Relaxed structures: TiHg2Cd

One point defect at a time was put into TiHg2Cd: Cd vacancy; Ti-on-Hg antisite. The perfect cell has 32 atoms. Its lattice was held, and the atoms relaxed.

TiHg2Cd (P4/mmm), spin-polarized, relaxed in r2SCAN:
{"group": "P4/mmm", "cell": {"a": 4.402, "c": 4.153}, "sites": [["Cd", "1c", 0.5, 0.5, 0], ["Hg", "2e", 0, 0.5, 0.5], ["Ti", "1a", 0, 0, 0]]}

TiHg2Cd (P4/mmm), spin-polarized, relaxed in PBEsol:
{"group": "P4/mmm", "cell": {"a": 4.362, "c": 4.041}, "sites": [["Cd", "1c", 0.5, 0.5, 0], ["Hg", "2e", 0, 0.5, 0.5], ["Ti", "1a", 0, 0, 0]]}

A neutral Cd vacancy in TiHg2Cd (P4/mmm), 32-atom cell, spin-polarized, relaxed in r2SCAN:
{"group": "I4/mmm", "cell": {"a": 8.804, "c": 16.611}, "sites": [["Cd", "2a", 0, 0, 0], ["Cd", "4c", 0, 0.5, 0], ["Cd", "4d", 0, 0.5, 0.25], ["Cd", "4e", 0, 0, 0.2529], ["Hg", "16n", 0, 0.241, 0.3834], ["Hg", "16n", 0, 0.2515, 0.1275], ["Ti", "8f", 0.25, 0.25, 0.25], ["Ti", "8h", 0.2439, 0.2439, 0]]}

A neutral Cd vacancy in TiHg2Cd (P4/mmm), 32-atom cell, spin-polarized, relaxed in PBEsol:
{"group": "I4/mmm", "cell": {"a": 8.723, "c": 16.163}, "sites": [["Cd", "2a", 0, 0, 0], ["Cd", "4c", 0, 0.5, 0], ["Cd", "4d", 0, 0.5, 0.25], ["Cd", "4e", 0, 0, 0.2529], ["Hg", "16n", 0, 0.2415, 0.3834], ["Hg", "16n", 0, 0.2505, 0.1275], ["Ti", "8f", 0.25, 0.25, 0.25], ["Ti", "8h", 0.2439, 0.2439, 0]]}

A neutral Ti-on-Hg antisite in TiHg2Cd (P4/mmm), 32-atom cell, spin-polarized, relaxed in r2SCAN:
{"group": "Immm", "cell": {"a": 8.804, "b": 8.804, "c": 16.611}, "sites": [["Cd", "8l", 0, 0.2459, 0.1253], ["Cd", "8l", 0, 0.2514, 0.3773], ["Hg", "2b", 0, 0.5, 0.5], ["Hg", "2c", 0, 0, 0.5], ["Hg", "2d", 0, 0.5, 0], ["Hg", "4i", 0, 0, 0.2531], ["Hg", "4j", 0, 0.5, 0.2473], ["Hg", "8k", 0.25, 0.25, 0.25], ["Hg", "8n", 0.2394, 0.2427, 0], ["Ti", "2a", 0, 0, 0], ["Ti", "8m", 0.2444, 0, 0.1231], ["Ti", "8m", 0.2497, 0, 0.3759]]}

A neutral Ti-on-Hg antisite in TiHg2Cd (P4/mmm), 32-atom cell, spin-polarized, relaxed in PBEsol:
{"group": "Immm", "cell": {"a": 8.723, "b": 8.723, "c": 16.163}, "sites": [["Cd", "8l", 0, 0.2476, 0.1263], ["Cd", "8l", 0, 0.2508, 0.3772], ["Hg", "2b", 0, 0.5, 0.5], ["Hg", "2c", 0, 0, 0.5], ["Hg", "2d", 0, 0.5, 0], ["Hg", "4i", 0, 0, 0.2522], ["Hg", "4j", 0, 0.5, 0.2503], ["Hg", "8k", 0.25, 0.25, 0.25], ["Hg", "8n", 0.2404, 0.2454, 0], ["Ti", "2a", 0, 0, 0], ["Ti", "8m", 0.2415, 0, 0.1207], ["Ti", "8m", 0.2493, 0.5, 0.1252]]}
